Relaxed structures from a DFT study of interstitial Mo in HfO2 (P42/nmc)

They can include metastable forms and reference structures, such as a clean host or a free molecule. Learned potentials proposed many of the starting structures, and made any amorphous part.

A periodic cell (48 Hf, 1 Mo and 96 O atoms), relaxed in r2SCAN:
145
Lattice="0 -7.1528 10.4038 7.1528 -10.7293 0 7.1528 10.7293 0" pbc="T T T"
O 8.058 -6.172 0.2
O 4.459 -2.769 0.195
O 4.465 4.559 0.2
O 8.065 7.962 0.196
O 4.502 -6.301 0.272
O 8.011 -2.645 0.313
O 11.66 -2.646 0.313
O 7.997 0.895 0.269
O 11.674 0.893 0.267
O 8.019 4.431 0.272
O 0.938 0.896 0.403
O 4.432 0.895 0.404
Hf 8.002 -7.915 1.226
Hf 0.841 -1.021 1.23
Hf 4.522 -1.025 1.229
Hf 4.521 2.813 1.225
Hf 4.484 -4.516 1.278
Hf 8.045 -4.43 1.295
Hf 11.627 -4.43 1.298
Hf 8.043 -0.874 1.321
Hf 11.626 -0.875 1.32
Hf 8.039 2.666 1.31
Hf 11.636 2.663 1.31
Hf 8.036 6.217 1.279
Mo 2.684 0.891 1.816
O 9.84 -7.702 2.182
O 2.681 -1.244 2.174
O 6.269 -8.078 2.32
O 2.685 -4.492 2.276
O 6.259 -4.477 2.285
O 9.835 -4.461 2.312
O 6.255 -0.875 2.33
O 9.835 -0.877 2.321
O 13.413 -0.881 2.33
O 6.254 2.66 2.322
O 9.837 2.662 2.289
O 6.261 6.253 2.283
O 4.475 -6.28 2.875
O 8.007 -6.209 2.872
O 0.851 -2.749 2.853
O 4.514 -2.745 2.851
O 8.049 -2.673 2.892
O 11.62 -2.677 2.893
O 8.041 0.894 2.87
O 11.63 0.895 2.869
O 4.514 4.528 2.872
O 8.048 4.452 2.876
O 8.129 -9.857 3.045
O 4.391 0.886 3.046
Hf 9.84 -6.224 3.834
Hf 2.68 -2.725 3.814
Hf 6.284 -9.838 3.88
Hf 2.686 -6.268 3.879
Hf 6.262 -6.264 3.916
Hf 6.254 -2.681 3.908
Hf 9.833 -2.679 3.9
Hf 13.412 -2.681 3.907
Hf 6.235 0.893 3.881
Hf 9.836 0.892 3.883
Hf 6.264 4.466 3.914
Hf 2.683 0.891 4.316
O 6.277 -11.614 4.924
O 6.287 -8.064 4.921
O 2.682 -4.489 4.872
O 6.269 -4.471 4.897
O 9.836 -4.459 4.91
O 13.404 -4.471 4.898
O 6.239 -0.883 4.925
O 9.839 -0.891 4.907
O 6.234 2.668 4.922
O 9.832 2.68 4.877
O 9.826 -7.929 4.972
O 2.694 -1.023 4.965
O 4.468 -9.833 5.447
O 8.051 0.894 5.448
O 4.485 -6.272 5.483
O 7.992 -6.235 5.49
O 11.667 -6.238 5.487
O 0.85 -2.71 5.457
O 4.53 -2.715 5.458
O 8.045 -2.669 5.481
O 11.632 -2.672 5.482
O 8.032 4.46 5.484
O 8.072 -9.842 5.623
O 4.448 0.893 5.623
Hf 8.035 -11.691 6.528
Hf 4.476 -8.064 6.483
Hf 8.036 -7.995 6.534
Hf 11.644 -7.997 6.541
Hf 0.893 -4.48 6.481
Hf 4.478 -4.486 6.483
Hf 8.045 -4.45 6.485
Hf 11.629 -4.454 6.484
Hf 4.483 -0.965 6.52
Hf 8.048 -0.874 6.479
Hf 11.622 -0.876 6.476
Hf 8.052 2.667 6.48
O 2.686 -8.022 7.445
O 2.685 -4.48 7.443
O 6.242 -11.643 7.518
O 9.838 -11.612 7.534
O 6.247 -8.03 7.526
O 9.837 -8.044 7.546
O 6.265 -4.479 7.505
O 9.837 -4.505 7.502
O 13.41 -4.48 7.505
O 6.275 -0.908 7.519
O 9.836 -0.9 7.49
O 6.279 2.706 7.525
O 8.049 -13.398 8.039
O 4.471 -9.84 8.025
O 4.473 -2.668 8.038
O 8.051 0.891 8.025
O 8.045 -6.282 8.088
O 11.631 -6.281 8.087
O 0.895 -6.246 8.119
O 4.478 -6.245 8.119
O 8.057 -2.705 8.077
O 11.616 -2.705 8.077
O 8.037 -9.837 8.151
O 4.486 0.912 8.151
Hf 6.26 -13.4 9.073
Hf 2.684 -9.896 9.061
Hf 6.24 -9.848 9.088
Hf 9.838 -9.801 9.106
Hf 2.686 -6.255 9.091
Hf 6.269 -6.263 9.098
Hf 9.839 -6.269 9.095
Hf 13.409 -6.261 9.096
Hf 6.259 -2.669 9.074
Hf 9.836 -2.723 9.084
Hf 2.684 -2.61 9.082
Hf 6.282 0.882 9.087
O 2.686 -8.096 9.993
O 2.688 -4.416 10
O 6.321 -15.191 10.099
O 6.253 -11.629 10.097
O 9.836 -11.564 10.129
O 6.197 -8.055 10.112
O 13.477 -8.054 10.111
O 9.836 -8.023 10.148
O 6.2 -4.461 10.098
O 9.836 -4.498 10.111
O 9.839 -0.956 10.085
O 6.269 -0.897 10.097

A periodic cell (48 Hf, 1 Mo and 96 O atoms, charge +6), relaxed in r2SCAN:
145
Lattice="0 -7.1528 10.4038 7.1528 -10.7293 0 7.1528 10.7293 0" pbc="T T T"
O 7.83 -5.882 0.149
O 7.949 0.874 0.231
O 11.736 0.872 0.236
O 7.953 4.33 0.243
O 7.904 7.704 0.154
O 4.467 -6.326 0.253
O 11.687 -2.655 0.275
O 4.06 -2.602 0.341
O 7.85 -2.569 0.293
O 4.081 4.392 0.336
O 4.005 0.911 0.427
O 7.743 -9.823 0.734
Hf 7.802 -7.553 1.141
Hf 4.485 -4.502 1.207
Hf 11.647 -4.468 1.233
Hf 0.673 -1.362 1.16
Hf 11.674 -0.895 1.3
Mo 2.296 0.918 1.324
Hf 8.184 2.597 1.348
Hf 11.675 2.646 1.292
Hf 8.132 -4.248 1.407
Hf 4.656 -1.001 1.37
Hf 8.176 -0.844 1.36
Hf 4.675 2.793 1.383
Hf 8.131 6.029 1.365
O 9.741 -8.116 2.034
O 2.599 -0.778 2.06
O 6.254 -4.27 2.246
O 6.276 6.071 2.268
O 6.284 -8.038 2.355
O 2.741 -4.466 2.364
O 9.913 -4.455 2.405
O 9.939 -0.896 2.369
O 13.442 -0.893 2.356
O 6.376 -0.821 2.352
O 6.398 2.635 2.363
O 9.935 2.669 2.356
O 8.089 -6.201 2.785
O 0.942 -2.711 2.794
O 4.564 -6.218 2.852
O 11.724 -2.705 2.86
O 8.146 -2.632 2.891
O 4.459 -2.452 2.915
O 4.394 0.929 2.887
O 8.166 0.891 2.861
O 11.717 0.895 2.861
O 4.474 4.272 2.9
O 8.156 4.432 2.875
O 8.329 -9.82 3.067
Hf 6.357 -9.829 3.87
Hf 2.802 -6.303 3.905
Hf 6.302 -6.284 3.949
Hf 6.294 -2.666 3.931
Hf 9.956 -2.587 3.894
Hf 13.47 -2.626 3.948
Hf 6.347 0.915 3.91
Hf 9.954 0.923 3.914
Hf 6.326 4.504 3.912
Hf 9.876 -6.087 3.976
Hf 2.716 -2.829 3.963
Hf 2.82 0.88 4.316
O 6.53 -11.58 4.9
O 6.503 -8.077 4.917
O 9.94 -7.93 4.913
O 2.849 -4.553 4.946
O 6.375 -4.473 4.89
O 13.49 -4.441 4.908
O 6.244 -0.848 4.928
O 6.214 2.703 4.942
O 9.982 2.666 4.944
O 9.893 -4.331 4.982
O 2.81 -1.017 4.958
O 9.901 -0.837 4.979
O 4.647 -9.837 5.44
O 8.177 -6.192 5.437
O 1.006 -2.748 5.434
O 11.752 -2.578 5.44
O 8.027 0.945 5.42
O 4.657 -6.313 5.462
O 11.65 -6.135 5.453
O 4.609 -2.743 5.487
O 8.039 -2.604 5.461
O 8.057 4.454 5.458
O 8.321 -9.84 5.634
O 4.485 0.904 5.577
Hf 8.081 -11.691 6.518
Hf 4.502 -8.083 6.513
Hf 8.113 -7.983 6.484
Hf 11.652 -7.927 6.462
Hf 0.824 -4.49 6.52
Hf 4.531 -4.506 6.492
Hf 8.104 -4.381 6.457
Hf 11.62 -4.363 6.489
Hf 4.516 -0.955 6.522
Hf 8.059 -0.826 6.473
Hf 11.595 -0.834 6.543
Hf 7.969 2.685 6.525
O 6.272 -11.631 7.487
O 6.336 -8.06 7.526
O 9.896 -8.067 7.548
O 2.68 -7.96 7.485
O 2.699 -4.55 7.475
O 6.35 -4.498 7.529
O 13.358 -4.402 7.528
O 6.313 -0.947 7.534
O 9.874 -11.751 7.572
O 9.864 -4.486 7.558
O 9.819 -0.742 7.552
O 6.208 2.694 7.551
O 8.039 -13.438 8.04
O 8.117 -6.313 8.03
O 11.628 -6.259 8.044
O 0.786 -6.234 8.039
O 8.11 -2.695 8.048
O 11.552 -2.61 8.017
O 8.017 0.957 8.037
O 8.088 -9.9 8.131
O 4.451 -9.757 8.065
O 4.556 -6.265 8.051
O 4.481 -2.779 8.086
O 4.463 0.768 8.079
Hf 2.68 -6.244 8.756
Hf 6.21 -13.287 9.012
Hf 6.301 -9.756 9.043
Hf 6.37 -6.266 9.009
Hf 6.319 -2.772 9.018
Hf 2.66 -9.942 9.079
Hf 9.879 -9.796 9.073
Hf 9.868 -6.298 9.063
Hf 13.339 -6.282 9.086
Hf 9.85 -2.793 9.121
Hf 2.693 -2.579 9.071
Hf 6.217 0.745 9.055
O 5.86 -11.485 9.981
O 5.967 -1.067 10.048
O 6.322 -15.136 10.101
O 13.498 -8.12 10.114
O 5.939 -7.969 10.111
O 2.14 -7.804 10.073
O 2.129 -4.669 10.051
O 5.98 -4.547 10.127
O 9.806 -1.014 10.128
O 9.804 -11.516 10.172
O 9.837 -8.037 10.181
O 9.841 -4.559 10.177

A periodic cell (48 Hf and 96 O atoms), relaxed in r2SCAN:
144
Lattice="0 -7.1528 10.4038 7.1528 -10.7293 0 7.1528 10.7293 0" pbc="T T T"
O 4.413 -6.27 0.297
O 7.989 -6.255 0.294
O 4.408 -2.679 0.296
O 7.996 -2.695 0.292
O 11.601 -2.695 0.294
O 0.842 0.896 0.294
O 4.42 0.894 0.293
O 8.008 0.877 0.293
O 11.595 0.879 0.294
O 4.434 4.459 0.291
O 8.025 4.461 0.295
O 8.01 8.039 0.295
Hf 8.069 -8.049 1.3
Hf 4.488 -4.474 1.292
Hf 8.064 -4.481 1.311
Hf 11.64 -4.486 1.304
Hf 0.917 -0.895 1.294
Hf 4.49 -0.897 1.305
Hf 8.069 -0.912 1.304
Hf 11.65 -0.909 1.308
Hf 4.49 2.673 1.31
Hf 8.07 2.666 1.298
Hf 11.65 2.672 1.302
Hf 8.067 6.252 1.299
O 6.276 -8.044 2.312
O 9.846 -8.034 2.308
O 2.698 -4.478 2.31
O 6.267 -4.467 2.307
O 9.851 -4.459 2.308
O 2.693 -0.891 2.309
O 6.272 -0.887 2.31
O 9.851 -0.894 2.309
O 13.432 -0.9 2.314
O 6.273 2.683 2.312
O 9.852 2.67 2.308
O 6.273 6.255 2.311
O 8.07 -9.829 2.893
O 4.493 -6.263 2.893
O 8.068 -6.237 2.897
O 0.918 -2.692 2.895
O 4.49 -2.67 2.894
O 8.066 -2.67 2.892
O 11.648 -2.671 2.897
O 4.489 0.907 2.895
O 8.067 0.905 2.896
O 11.651 0.894 2.895
O 4.491 4.48 2.894
O 8.068 4.469 2.893
Hf 6.281 -9.826 3.906
Hf 2.703 -6.245 3.896
Hf 6.276 -6.247 3.903
Hf 9.855 -6.242 3.911
Hf 2.702 -2.677 3.901
Hf 6.274 -2.662 3.905
Hf 9.855 -2.658 3.904
Hf 13.437 -2.67 3.9
Hf 2.698 0.9 3.907
Hf 6.277 0.917 3.902
Hf 9.856 0.918 3.895
Hf 6.28 4.488 3.9
O 6.322 -11.618 4.913
O 6.329 -8.038 4.91
O 9.88 -8.037 4.908
O 2.748 -4.466 4.909
O 6.319 -4.456 4.908
O 13.447 -4.459 4.915
O 9.87 -4.447 4.907
O 2.735 -0.892 4.909
O 6.301 -0.874 4.91
O 9.875 -0.869 4.911
O 6.28 2.705 4.916
O 9.898 2.697 4.91
O 4.526 -9.824 5.496
O 8.103 -9.832 5.497
O 4.536 -6.25 5.495
O 8.098 -6.246 5.5
O 11.634 -6.239 5.496
O 0.94 -2.682 5.496
O 4.523 -2.674 5.495
O 8.085 -2.658 5.495
O 11.652 -2.663 5.496
O 4.505 0.904 5.497
O 8.075 0.921 5.493
O 8.085 4.482 5.493
Hf 8.037 -11.617 6.502
Hf 4.462 -8.034 6.505
Hf 8.04 -8.035 6.5
Hf 11.612 -8.03 6.498
Hf 0.88 -4.461 6.512
Hf 4.468 -4.46 6.503
Hf 8.042 -4.448 6.495
Hf 11.606 -4.449 6.505
Hf 4.465 -0.881 6.5
Hf 8.038 -0.869 6.501
Hf 11.608 -0.877 6.509
Hf 8.032 2.702 6.515
O 6.253 -11.629 7.51
O 9.835 -11.639 7.511
O 6.258 -8.064 7.511
O 9.834 -8.059 7.512
O 2.677 -8.044 7.509
O 2.681 -4.482 7.509
O 6.262 -4.479 7.512
O 9.827 -4.469 7.512
O 13.4 -4.462 7.513
O 6.256 -0.898 7.513
O 9.825 -0.882 7.511
O 6.247 2.688 7.516
O 8.037 -13.425 8.096
O 8.04 -9.858 8.096
O 4.457 -9.842 8.096
O 0.877 -6.26 8.094
O 4.463 -6.272 8.095
O 8.037 -6.282 8.097
O 11.609 -6.263 8.096
O 4.464 -2.701 8.094
O 8.037 -2.686 8.095
O 11.607 -2.681 8.097
O 4.464 0.878 8.097
O 8.031 0.899 8.094
Hf 6.248 -13.416 9.103
Hf 2.672 -9.84 9.107
Hf 6.252 -9.843 9.099
Hf 9.83 -9.846 9.098
Hf 2.674 -6.259 9.099
Hf 6.253 -6.267 9.102
Hf 9.824 -6.277 9.104
Hf 13.396 -6.268 9.111
Hf 2.678 -2.685 9.101
Hf 6.253 -2.693 9.101
Hf 9.824 -2.697 9.112
Hf 6.249 0.879 9.111
O 6.197 -15.202 10.111
O 6.182 -11.627 10.108
O 9.796 -11.63 10.113
O 6.2 -8.055 10.111
O 9.791 -8.065 10.113
O 13.372 -8.058 10.114
O 2.617 -8.045 10.107
O 2.618 -4.47 10.108
O 6.224 -4.48 10.115
O 9.785 -4.491 10.109
O 6.228 -0.91 10.113
O 9.788 -0.9 10.109

A periodic cell (48 Hf, 1 Mo and 96 O atoms, charge +1, atomic moments summing to 0.9 μB), relaxed in r2SCAN:
145
Lattice="0 -7.1528 10.4038 7.1528 -10.7293 0 7.1528 10.7293 0" pbc="T T T"
O 8.063 -6.176 0.207
O 4.451 -2.767 0.2
O 4.46 4.556 0.205
O 8.067 7.962 0.199
O 4.498 -6.304 0.255
O 8.009 -2.645 0.289
O 11.665 -2.644 0.289
O 7.986 0.891 0.252
O 11.685 0.89 0.252
O 8.021 4.424 0.255
O 0.917 0.897 0.365
O 4.45 0.893 0.365
Hf 7.954 -7.9 1.234
Hf 0.801 -1.041 1.228
Hf 4.566 -1.042 1.232
Hf 4.563 2.829 1.229
Hf 4.483 -4.528 1.27
Hf 8.043 -4.42 1.286
Hf 11.63 -4.419 1.285
Hf 8.063 -0.875 1.301
Hf 11.61 -0.874 1.302
Hf 8.058 2.659 1.291
Hf 11.613 2.659 1.289
Hf 8.036 6.202 1.268
Mo 2.683 0.892 1.656
O 9.837 -7.775 2.167
O 2.682 -1.173 2.161
O 6.239 -8.074 2.315
O 2.682 -4.459 2.271
O 6.259 -4.478 2.282
O 9.837 -4.487 2.3
O 6.279 -0.871 2.32
O 9.836 -0.884 2.315
O 13.395 -0.867 2.318
O 6.277 2.651 2.313
O 9.836 2.664 2.289
O 6.261 6.252 2.282
O 0.849 -2.709 2.841
O 4.516 -2.71 2.841
O 4.465 -6.26 2.857
O 8.006 -6.242 2.857
O 8.055 -2.688 2.874
O 11.618 -2.686 2.875
O 8.048 0.892 2.859
O 11.623 0.893 2.859
O 4.514 4.488 2.856
O 8.053 4.465 2.857
O 8.147 -9.835 2.97
O 4.371 0.886 2.97
Hf 9.838 -6.223 3.823
Hf 2.681 -2.725 3.805
Hf 6.279 -9.838 3.859
Hf 2.683 -6.265 3.875
Hf 6.251 -6.261 3.908
Hf 6.263 -2.681 3.906
Hf 9.836 -2.678 3.892
Hf 13.409 -2.682 3.906
Hf 6.239 0.892 3.859
Hf 9.836 0.893 3.884
Hf 6.268 4.469 3.909
Hf 2.683 0.892 4.255
O 6.291 -11.606 4.904
O 6.299 -8.069 4.904
O 9.838 -7.947 4.943
O 2.684 -4.483 4.862
O 6.268 -4.471 4.893
O 9.833 -4.461 4.895
O 13.404 -4.471 4.894
O 2.681 -1.003 4.935
O 6.225 -0.877 4.905
O 9.838 -0.892 4.905
O 6.222 2.661 4.902
O 9.833 2.682 4.876
O 4.475 -9.833 5.436
O 0.852 -2.711 5.448
O 4.514 -2.71 5.447
O 8.043 0.894 5.436
O 4.493 -6.273 5.46
O 8.007 -6.238 5.468
O 11.665 -6.237 5.469
O 8.035 -2.666 5.465
O 11.635 -2.668 5.465
O 8.025 4.458 5.461
O 8.098 -9.839 5.576
O 4.421 0.889 5.576
Hf 8.04 -11.686 6.506
Hf 4.473 -8.062 6.474
Hf 8.029 -7.999 6.512
Hf 11.64 -8 6.513
Hf 0.888 -4.484 6.474
Hf 4.48 -4.484 6.472
Hf 8.044 -4.453 6.471
Hf 11.629 -4.453 6.473
Hf 4.483 -0.958 6.504
Hf 8.055 -0.873 6.473
Hf 11.617 -0.873 6.471
Hf 8.048 2.667 6.472
O 2.683 -8.014 7.446
O 2.684 -4.49 7.44
O 6.245 -11.638 7.503
O 9.839 -11.623 7.515
O 6.249 -8.04 7.511
O 9.834 -8.036 7.525
O 6.267 -4.474 7.498
O 9.836 -4.509 7.492
O 13.406 -4.473 7.499
O 6.274 -0.905 7.505
O 9.836 -0.893 7.488
O 6.273 2.695 7.508
O 8.049 -13.403 8.037
O 4.465 -9.835 8.025
O 4.472 -2.674 8.036
O 8.055 0.895 8.024
O 8.042 -9.835 8.117
O 8.038 -6.281 8.07
O 11.634 -6.282 8.07
O 0.884 -6.243 8.081
O 4.485 -6.248 8.08
O 8.059 -2.702 8.059
O 11.612 -2.704 8.06
O 4.478 0.903 8.117
Hf 2.684 -6.254 9.034
Hf 6.255 -13.399 9.055
Hf 2.683 -9.886 9.07
Hf 6.246 -9.854 9.066
Hf 9.836 -9.806 9.085
Hf 6.263 -6.263 9.085
Hf 9.836 -6.273 9.06
Hf 13.411 -6.262 9.083
Hf 6.264 -2.67 9.056
Hf 9.836 -2.723 9.073
Hf 2.684 -2.624 9.079
Hf 6.274 0.876 9.066
O 2.68 -8.07 10.009
O 2.689 -4.442 10.013
O 6.33 -15.187 10.093
O 6.25 -11.63 10.087
O 9.838 -11.565 10.112
O 6.184 -8.063 10.098
O 13.49 -8.062 10.096
O 9.835 -8.024 10.134
O 6.188 -4.458 10.091
O 9.836 -4.506 10.104
O 9.835 -0.957 10.081
O 6.27 -0.9 10.087

A periodic cell (48 Hf, 1 Mo and 96 O atoms, charge +3, atomic moments summing to 0.9 μB), relaxed in r2SCAN:
145
Lattice="0 -7.1528 10.4038 7.1528 -10.7293 0 7.1528 10.7293 0" pbc="T T T"
O 8.092 -6.2 0.245
O 4.421 -2.734 0.24
O 4.419 4.521 0.247
O 8.095 7.988 0.237
O 4.476 -6.286 0.269
O 8.041 -2.655 0.286
O 11.63 -2.659 0.286
O 8.008 0.895 0.27
O 11.666 0.893 0.271
O 8.047 4.443 0.269
O 0.813 0.894 0.381
O 4.53 0.896 0.366
Hf 7.904 -7.889 1.298
Hf 4.475 -4.524 1.295
Hf 8.046 -4.414 1.302
Hf 11.626 -4.419 1.301
Hf 0.75 -1.054 1.295
Hf 4.615 -1.047 1.299
Hf 8.083 -0.881 1.304
Hf 11.59 -0.883 1.302
Mo 2.676 0.892 1.3
Hf 8.081 2.671 1.303
Hf 11.594 2.671 1.302
Hf 4.614 2.834 1.3
Hf 8.044 6.202 1.297
O 9.836 -7.98 2.227
O 2.681 -0.97 2.222
O 6.26 -4.476 2.317
O 9.836 -4.508 2.328
O 2.683 -4.429 2.306
O 9.837 -0.902 2.343
O 9.837 2.681 2.326
O 6.259 6.25 2.316
O 6.213 -8.082 2.358
O 6.309 -0.856 2.357
O 13.364 -0.86 2.358
O 6.307 2.646 2.358
O 8.196 -9.839 2.878
O 8.022 -6.296 2.876
O 4.462 -6.247 2.868
O 0.866 -2.651 2.865
O 8.055 -2.698 2.882
O 11.618 -2.7 2.882
O 4.5 -2.647 2.865
O 4.324 0.89 2.87
O 8.063 0.893 2.883
O 11.612 0.892 2.883
O 4.498 4.431 2.878
O 8.058 4.481 2.87
Hf 6.257 -9.841 3.88
Hf 2.685 -6.279 3.91
Hf 6.237 -6.256 3.928
Hf 9.836 -6.202 3.888
Hf 2.683 -2.731 3.879
Hf 6.271 -2.678 3.933
Hf 9.837 -2.662 3.904
Hf 13.4 -2.677 3.933
Hf 6.266 0.89 3.884
Hf 9.838 0.891 3.91
Hf 6.283 4.475 3.93
Hf 2.685 0.898 4.204
O 6.316 -11.606 4.924
O 6.293 -8.064 4.931
O 2.682 -4.483 4.897
O 6.244 -4.47 4.928
O 13.431 -4.469 4.931
O 9.835 -4.446 4.926
O 6.206 -0.876 4.923
O 9.838 -0.889 4.945
O 6.231 2.668 4.931
O 9.838 2.663 4.916
O 9.835 -7.967 4.957
O 2.692 -0.964 4.959
O 4.518 -9.846 5.455
O 8.12 -9.832 5.526
O 4.489 -6.276 5.464
O 8.03 -6.227 5.484
O 11.643 -6.228 5.484
O 0.883 -2.698 5.471
O 4.492 -2.702 5.472
O 8.023 -2.663 5.475
O 11.652 -2.666 5.475
O 4.406 0.9 5.523
O 8.003 0.884 5.455
O 8.034 4.456 5.467
Hf 8.047 -11.659 6.524
Hf 4.516 -8.074 6.479
Hf 8.051 -8.002 6.517
Hf 11.631 -8.005 6.52
Hf 0.857 -4.47 6.481
Hf 4.521 -4.475 6.482
Hf 8.061 -4.446 6.501
Hf 11.623 -4.449 6.504
Hf 4.473 -0.933 6.52
Hf 8.06 -0.884 6.506
Hf 11.614 -0.888 6.505
Hf 8.012 2.661 6.484
O 9.838 -11.66 7.548
O 6.252 -11.631 7.527
O 6.279 -8.061 7.534
O 2.689 -7.983 7.478
O 9.839 -8.045 7.543
O 2.687 -4.531 7.474
O 9.84 -4.484 7.528
O 6.292 -4.44 7.531
O 13.392 -4.446 7.532
O 6.271 -0.902 7.526
O 9.839 -0.84 7.533
O 6.246 2.667 7.535
O 0.83 -6.257 8.049
O 4.55 -6.246 8.042
O 8.06 -13.433 8.072
O 8.053 -9.859 8.095
O 4.462 -9.797 8.065
O 8.051 -6.273 8.085
O 11.631 -6.272 8.085
O 4.464 -2.703 8.073
O 8.072 -2.663 8.072
O 11.607 -2.665 8.071
O 4.469 0.873 8.094
O 8.063 0.93 8.064
Hf 2.693 -6.255 8.801
Hf 6.25 -13.393 9.068
Hf 2.685 -9.856 9.12
Hf 6.266 -9.85 9.071
Hf 9.838 -9.823 9.096
Hf 6.297 -6.26 9.121
Hf 9.842 -6.266 9.091
Hf 13.388 -6.261 9.126
Hf 2.684 -2.655 9.127
Hf 6.274 -2.667 9.065
Hf 9.839 -2.702 9.105
Hf 6.257 0.874 9.07
O 6.3 -15.171 10.133
O 6.255 -11.622 10.119
O 9.836 -11.593 10.121
O 6.217 -8.071 10.137
O 13.452 -8.078 10.137
O 2.673 -7.9 10.127
O 2.67 -4.613 10.127
O 9.839 -4.495 10.138
O 6.219 -4.445 10.135
O 6.259 -0.899 10.118
O 9.839 -0.925 10.104
O 9.838 -8.028 10.15

A periodic cell (48 Hf, 1 Mo and 96 O atoms, charge +5, atomic moments summing to 0.9 μB), relaxed in r2SCAN:
145
Lattice="0 -7.1528 10.4038 7.1528 -10.7293 0 7.1528 10.7293 0" pbc="T T T"
O 8.124 -6.141 0.227
O 4.375 -2.751 0.24
O 4.365 4.546 0.243
O 8.13 7.929 0.216
O 4.529 -6.331 0.264
O 7.99 -2.607 0.304
O 11.689 -2.623 0.302
O 7.979 0.893 0.26
O 11.722 0.892 0.261
O 8.023 4.394 0.263
O 4.453 0.914 0.538
O 7.991 -9.859 0.598
Hf 7.887 -7.799 1.274
Hf 4.484 -4.562 1.282
Hf 8.059 -4.361 1.316
Hf 11.631 -4.382 1.307
Hf 0.701 -1.162 1.286
Hf 4.672 -1.107 1.312
Hf 8.102 -0.852 1.341
Hf 11.603 -0.861 1.329
Mo 2.655 0.867 1.327
Hf 8.104 2.645 1.334
Hf 11.617 2.648 1.332
Hf 4.669 2.91 1.306
Hf 8.053 6.147 1.301
O 9.855 -8.054 2.098
O 2.668 -0.953 2.082
O 6.269 -4.482 2.331
O 2.695 -4.429 2.308
O 9.859 2.671 2.345
O 6.267 6.214 2.329
O 6.24 -8.093 2.373
O 9.845 -4.513 2.358
O 9.856 -0.903 2.372
O 13.371 -0.869 2.386
O 6.329 -0.842 2.384
O 6.32 2.618 2.377
O 4.48 -6.257 2.863
O 8.063 -6.339 2.871
O 8.068 -2.694 2.891
O 11.631 -2.715 2.89
O 0.883 -2.644 2.857
O 4.497 -2.606 2.869
O 4.224 0.828 2.948
O 8.084 0.89 2.885
O 11.64 0.893 2.883
O 4.484 4.378 2.884
O 8.074 4.463 2.866
O 8.316 -9.86 2.986
Hf 6.299 -9.835 3.912
Hf 2.704 -6.306 3.915
Hf 6.258 -6.25 3.93
Hf 9.847 -6.136 3.946
Hf 2.69 -2.786 3.914
Hf 9.851 -2.62 3.913
Hf 6.275 0.888 3.923
Hf 9.866 0.899 3.914
Hf 6.292 4.488 3.941
Hf 6.278 -2.676 3.954
Hf 13.412 -2.667 3.955
Hf 2.705 0.888 4.346
O 6.383 -11.602 4.942
O 6.363 -8.051 4.945
O 2.704 -4.52 4.897
O 6.276 -4.471 4.944
O 13.429 -4.463 4.945
O 6.173 -0.882 4.943
O 9.848 2.649 4.926
O 6.188 2.68 4.943
O 9.862 -7.936 4.968
O 9.851 -4.389 4.962
O 2.699 -1.006 4.986
O 9.846 -0.86 4.975
O 4.582 -9.836 5.443
O 7.953 0.89 5.44
O 4.526 -6.29 5.46
O 8.083 -6.195 5.475
O 11.629 -6.185 5.481
O 0.9 -2.728 5.463
O 4.502 -2.729 5.468
O 8.02 -2.633 5.474
O 11.684 -2.623 5.473
O 8.018 4.444 5.464
O 8.142 -9.83 5.603
O 4.425 0.897 5.59
Hf 8.053 -11.693 6.539
Hf 4.543 -8.078 6.496
Hf 8.068 -7.974 6.516
Hf 11.636 -7.966 6.511
Hf 0.839 -4.484 6.494
Hf 4.547 -4.484 6.489
Hf 8.079 -4.413 6.498
Hf 11.624 -4.404 6.5
Hf 4.494 -0.961 6.538
Hf 8.069 -0.864 6.522
Hf 11.631 -0.857 6.526
Hf 7.997 2.65 6.498
O 2.696 -4.53 7.44
O 6.26 -11.632 7.549
O 2.696 -7.984 7.45
O 6.327 -4.439 7.548
O 13.372 -4.436 7.548
O 6.286 -0.908 7.549
O 9.849 -0.76 7.545
O 9.849 -11.73 7.574
O 6.316 -8.053 7.553
O 9.853 -8.045 7.57
O 9.851 -4.473 7.559
O 6.23 2.665 7.552
O 8.052 -13.443 8.068
O 8.077 -9.891 8.135
O 4.487 -9.777 8.063
O 0.808 -6.253 8.053
O 8.076 -6.268 8.072
O 11.628 -6.274 8.075
O 4.584 -6.244 8.051
O 4.486 -2.725 8.076
O 8.101 -2.638 8.068
O 11.597 -2.639 8.066
O 4.463 0.825 8.126
O 8.058 0.948 8.057
Hf 2.697 -6.247 8.706
Hf 6.246 -13.382 9.066
Hf 2.696 -9.918 9.097
Hf 6.29 -9.846 9.079
Hf 9.849 -9.777 9.111
Hf 6.342 -6.257 9.095
Hf 9.853 -6.27 9.085
Hf 13.36 -6.267 9.105
Hf 9.85 -2.76 9.12
Hf 6.297 -2.669 9.061
Hf 2.689 -2.576 9.102
Hf 6.251 0.855 9.069
O 6.397 -15.187 10.132
O 6.239 -11.613 10.134
O 13.529 -8.072 10.14
O 6.133 -8.041 10.147
O 2.646 -7.778 10.1
O 2.589 -4.728 10.104
O 6.143 -4.461 10.143
O 9.861 -0.982 10.11
O 6.255 -0.915 10.135
O 9.843 -11.53 10.155
O 9.851 -8.006 10.191
O 9.851 -4.524 10.174
